NaV2TiF11 (C2/m)

The starting structure is that of NaZr2TiF11 (C2/m), with Zr replaced by V.

Method
VASP relaxed the atoms and the lattice in PBE+U, with PBE PAW potentials (F, Na_pv, Ti_pv, V_pv), a 520 eV cutoff, Gaussian smearing of 0.05 eV, U = 3.25 eV on V d and 4×4×4 k-points along the computed cell's own vectors. r2SCAN was run once at that geometry, with no U, from the same starting spins. The spins are collinear and spin–orbit coupling is left out, so no moment has an orbital part. An atom's moment is the part within a sphere round it, so the atoms' moments needn't add up to the cell's. In a test, such moments on V to Ni lay typically 0.2 to 0.4 μB from measured ordered moments. In a test, a search of spin orders like the one below ended with antiparallel spins for three in four known antiferromagnets, and with parallel ones for seven in eight ferromagnets.

Computing times, on virtual CPUs of a shared server
Method | k-points | Work | Runs | Total CPU time
PBE+U (VASP) | 4×4×4 | 1 cell of 15 atoms, relaxed | 7 | 2.6 h
r2SCAN (VASP) | 4×4×4 | 1 cell of 15 atoms, fixed geometry | 1 | 2.3 h
A total includes any relaxation, mostly from another method's geometry, and further runs for band edges, spin states, other properties or references, whose cells and meshes can differ.

The PBE+U formation energy is against the pure elements, each relaxed by the same method but with no U on V. It includes the fitted corrections of Wang et al. (2021) that the Materials Project uses: −0.462 eV for each F and −1.700 eV for each V. In a test on known compounds, such values lay typically 0.05 eV per atom from measured enthalpies, and over 0.18 in one case of ten. It doesn't show whether the crystal is stable against other compounds.

Results
Property | Method and value
Net spin moment of the 15-atom cell | PBE+U gives 0.00 μB, r2SCAN gives 0.00 μB
Formation energy | PBE+U gives −3.309 eV/atom
Volume | PBE+U gives 13.39 Å³ per atom

In PBE+U the state given has antiparallel spins that cancel, and a gap at the computed k-points. Its spins started with sizes of 3 μB on V. The crystal was first relaxed from a start with parallel spins, and one other pattern of signs was then tried at that geometry. That lay 7 meV per atom of V below the first state, so it was relaxed in its turn and is the one given. The first had parallel spins, with a net moment of 4.00 μB for this cell. So small a difference leaves the true order open. The relaxation kept the symmetry of the atoms and their starting spins. Any distortions of under 0.02 Å were then averaged out.

Structure
The crystal is monoclinic (C2/m). Its 15-atom cell in extended XYZ format, in Å:
15
Lattice="4.418 -3.4358 0.0999 4.418 3.4358 0.0999 -3.1675 0 6.543" pbc="T T T"
F 2.163 -2.106 4.549
F 3.505 -2.106 2.194
F 3.505 2.106 2.194
F 2.163 2.106 4.549
F 2.834 0 3.371
F 4.418 1.157 0.1
F 4.418 -1.157 0.1
F 5.598 0 2.546
F 0.071 0 4.197
F 3.68 0 5.936
F 1.989 0 0.806
Na 0 0 0
Ti -1.584 0 3.272
V 1.969 0 5.148
V 3.7 0 1.595

Spin moments in μB, in the same order of atoms:
PBE+U: 0.00 0.00 0.00 0.00 0.00 0.00 0.00 0.00 0.00 0.04 −0.04 0.00 0.00 1.88 −1.88
r2SCAN: 0.00 0.00 0.00 0.00 0.00 0.00 0.00 0.00 0.00 0.05 −0.05 0.00 0.00 1.82 −1.82